Relaxed structures: Sr2NCl

Biaxial strain was applied to Sr2NCl in the (0001) plane. Positive strain is tensile. Indices refer to the conventional cell of the ordered crystal (R-3m). The atoms and the rest of the lattice relaxed, so that the only stress is the imposed one.

Sr2NCl (R-3m), -1.5% biaxial strain in the (0001) plane, relaxed in PBE (GPAW):
{"group": "R-3m", "cell": {"a": 3.856, "c": 21.513}, "sites": [["Cl", "3a", 0, 0, 0], ["N", "3b", 0, 0, 0.5], ["Sr", "6c", 0, 0, 0.23]]}

Sr2NCl (R-3m), -3% biaxial strain in the (0001) plane, relaxed in PBE (GPAW):
{"group": "R-3m", "cell": {"a": 3.797, "c": 21.698}, "sites": [["Cl", "3a", 0, 0, 0], ["N", "3b", 0, 0, 0.5], ["Sr", "6c", 0, 0, 0.23]]}

Sr2NCl (R-3m), -4.5% biaxial strain in the (0001) plane, relaxed in PBE (GPAW):
{"group": "R-3m", "cell": {"a": 3.739, "c": 21.884}, "sites": [["Cl", "3a", 0, 0, 0], ["N", "3b", 0, 0, 0.5], ["Sr", "6c", 0, 0, 0.23]]}

Sr2NCl (R-3m), -4.5% biaxial strain in the (0001) plane, other dimensions held, relaxed in PBE (GPAW):
{"group": "R-3m", "cell": {"a": 3.739, "c": 21.33}, "sites": [["Cl", "3a", 0, 0, 0], ["N", "3b", 0, 0, 0.5], ["Sr", "6c", 0, 0, 0.2308]]}
